Relaxed structures: Zr2RhNiCu2In2

One point defect at a time was put into Zr2RhNiCu2In2: Ni vacancy; Ni-on-Cu antisite (site 1 of 2). The perfect cell has 32 atoms. Its lattice was held, and the atoms relaxed.

A neutral Ni vacancy in Zr2RhNiCu2In2 (P-4m2), 32-atom cell, relaxed in r2SCAN:
{"group": "I-4m2", "cell": {"a": 9.023, "c": 12.811}, "sites": [["Cu", "2c", 0, 0.5, 0.25], ["Cu", "2d", 0, 0.5, 0.75], ["Cu", "4e", 0, 0, 0.2503], ["Cu", "8g", 0.2499, 0.2499, 0.5], ["In", "8i", 0, 0.2485, 0.3789], ["In", "8i", 0, 0.2493, 0.8791], ["Ni", "2a", 0, 0, 0], ["Ni", "4f", 0, 0.5, 0.5017], ["Rh", "8h", 0.2481, 0.2519, 0.75], ["Zr", "8i", 0, 0.2497, 0.623], ["Zr", "8i", 0, 0.251, 0.1238]]}

A neutral Ni vacancy in Zr2RhNiCu2In2 (P-4m2), 32-atom cell, relaxed in PBEsol:
{"group": "I-4m2", "cell": {"a": 8.963, "c": 12.728}, "sites": [["Cu", "2c", 0, 0.5, 0.25], ["Cu", "2d", 0, 0.5, 0.75], ["Cu", "4e", 0, 0, 0.2504], ["Cu", "8g", 0.2496, 0.2496, 0.5], ["In", "8i", 0, 0.2477, 0.8792], ["In", "8i", 0, 0.2496, 0.379], ["Ni", "2b", 0, 0, 0.5], ["Ni", "4f", 0, 0.5, 0.0013], ["Rh", "8h", 0.2484, 0.2516, 0.25], ["Zr", "8i", 0, 0.2493, 0.1227], ["Zr", "8i", 0, 0.2512, 0.6237]]}

A neutral Ni-on-Cu antisite (site 1 of 2) in Zr2RhNiCu2In2 (P-4m2), 32-atom cell, relaxed in r2SCAN:
{"group": "I-4m2", "cell": {"a": 9.023, "c": 12.811}, "sites": [["Cu", "2b", 0, 0, 0.5], ["Cu", "4f", 0, 0.5, 0.5004], ["Cu", "8h", 0.2496, 0.2504, 0.75], ["In", "8i", 0, 0.2503, 0.1213], ["In", "8i", 0, 0.2506, 0.6221], ["Ni", "2a", 0, 0, 0], ["Ni", "8g", 0.2499, 0.2499, 0.5], ["Rh", "2c", 0, 0.5, 0.25], ["Rh", "2d", 0, 0.5, 0.75], ["Rh", "4e", 0, 0, 0.2486], ["Zr", "8i", 0, 0.2471, 0.8785], ["Zr", "8i", 0, 0.2493, 0.3768]]}

A neutral Ni-on-Cu antisite (site 1 of 2) in Zr2RhNiCu2In2 (P-4m2), 32-atom cell, relaxed in PBEsol:
{"group": "I-4m2", "cell": {"a": 8.963, "c": 12.728}, "sites": [["Cu", "2b", 0, 0, 0.5], ["Cu", "4f", 0, 0.5, 0.5004], ["Cu", "8h", 0.2496, 0.2504, 0.75], ["In", "8i", 0, 0.2502, 0.1213], ["In", "8i", 0, 0.2505, 0.6221], ["Ni", "2a", 0, 0, 0], ["Ni", "8g", 0.2499, 0.2499, 0.5], ["Rh", "2c", 0, 0.5, 0.25], ["Rh", "2d", 0, 0.5, 0.75], ["Rh", "4e", 0, 0, 0.2487], ["Zr", "8i", 0, 0.2471, 0.8786], ["Zr", "8i", 0, 0.2494, 0.3769]]}
